Monoclinic ScSbV2O8 from first principles

This crystal was modelled from BiVO4 (C2) by replacing 50% of the Bi by Sb in an ordered pattern, then replacing Bi by Sc.

How was it computed?
We optimised the atoms and lattice with plane-wave HSE06 in our DFT code, keeping the symmetry. For comparison we relaxed it with r2SCAN (our DFT code) and the machine-learned potential PET-MAD-S 1.6.

Computing times, on virtual CPUs of a shared AMD EPYC server
Method | k-points | One run
HSE06 (our DFT code) | 3×3×3 | 90 s on 1 CPU
r2SCAN (our DFT code) | 5×4×4 | 90 s on 1 CPU
LAK (VASP) | 5×4×4 | not given
B3PW91 (VASP) | 3×3×2 | not given
PET-MAD-S 1.6 | n/a | under 1 s on 1 CPU
One run is the wall time to compute the 12-atom cell from scratch, at fixed geometry with those k-points, plus any analysis of its bands, orbitals and charges, which differs between methods. Semilocal runs correct the energies, forces and stresses of HSE06 (our DFT code) for a coarse k-mesh, and a single run's time leaves them out.

An atom moved by 0.9 Å as the cell relaxed, so its bonds may not be those that it was built with. The cell's proportions changed by 24% as it relaxed. Spin-orbit coupling is left out of the properties listed below, though the crystal holds Sb. The HSE06 k-mesh is coarse, which can put its gap about 0.05 eV off.

Where are the atoms?
Monoclinic, P2 (No. 3), with a = 5.560 Å, b = 6.713 Å, c = 6.497 Å, β = 92.4°
O 2e (0.228, 0.782, 0.418), 2e (0.261, 0.221, 0.061), 2e (0.100, 0.075, 0.694), 2e (0.563, 0.503, 0.214)
V 1b (0, 0.929, 1/2), 1c (1/2, 0.367, 0)
Sb 1a (0, 0.026, 0)
Sc 1d (1/2, 0.613, 1/2)

What does the calculation predict?
Property | Method and value
Band gap (eV) | HSE06 gives 3.62, r2SCAN gives 2.73
Formation energy (eV/atom) | HSE06 gives −2.415, r2SCAN gives −2.490
Volume per atom (Å³) | HSE06 gives 20.19, r2SCAN gives 19.21, PET-MAD-S 1.6 gives 19.06
Highest TO phonon at Γ (cm⁻¹) | HSE06 gives 971, r2SCAN gives 939, PET-MAD-S 1.6 gives 924

In HSE06 the gap is nearly direct. Local-orbital LDA in the program CP2K has no result, as its relaxation didn't settle in 14 steps.

What is known of its stability?
At 0 K, HSE06 finds no imaginary vibration at the zone centre, though PBEsol in our DFT code finds almost no stiffness against one strain.